Crystal record: K2NaAlAsP (Ima2)

This crystal was built from K2NaGaAs2 (Ibam) by replacing Ga by Al, then replacing 50% of the As by P in an ordered pattern.

We optimised the atoms and lattice with plane-wave PBE in our DFT code, keeping the symmetry. We then ran the hybrid HSE06@PBE (GPAW) and r2SCAN (GPAW) on the result. For comparison we relaxed it with the machine-learned potential PET-OMat-S.

Computing times, on virtual CPUs of a shared Intel Xeon (Granite Rapids) server
Method | k-points | One run
PBE (our DFT code) | 4×4×4 | not given
r2SCAN (GPAW) | 4×4×4 | 11 min on 4 CPUs
HSE06@PBE (GPAW) | 2×2×2 | 3.2 min on 2 CPUs
PET-OMat-S | n/a | under 1 s on 1 CPU
One run is the wall time to compute the 12-atom cell from scratch, at fixed geometry with those k-points, plus any analysis of its bands, orbitals and charges, which differs between methods.

The formation energy's elemental references include orthorhombic P. In PBE, the valence edge lies off the points of symmetry and was only roughly located, which at times puts the hole mass 10% or more off.

The crystal is orthorhombic (Ima2). Its primitive cell in POSCAR format:
K2NaAlAsP
1.0
0 0 6.4148
6.7476 0 0
-3.3738 7.4596 3.2074
Na K Al P As
2 4 2 2 2
Direct
0.25 0.4963 0
0.75 0.4963 0
0.3268 0.4338 0.3464
0.8221 0.9278 0.3559
0.1732 0.0873 0.6536
0.6779 0.5719 0.6441
0.75 0.0023 0
0.25 0.0023 0
0.5881 0.1064 0.8238
0.9119 0.2826 0.1762
0.4033 0.8933 0.1935
0.0967 0.6998 0.8065

Property | Method and value
Band gap (eV) | PBE gives 1.24, HSE06@PBE gives 1.93, r2SCAN gives 1.73
Formation energy (eV/atom) | PBE gives −0.575, PET-OMat-S gives −0.567
Volume per atom (Å³) | PBE gives 26.91, PET-OMat-S gives 26.96
Mean static permittivity | PBE gives 12.0
Bulk modulus (GPa) | PBE gives 23, PET-OMat-S gives 22
Harmonic-mean electron mass (m_e) | PBE gives 0.178
Harmonic-mean hole mass (m_e) | PBE gives 2.37
Mean electronic permittivity | PBE gives 6.29

In PBE the gap is indirect; the valence edge is mainly As p and P p.

At 0 K, PBE finds no imaginary vibration at the zone centre.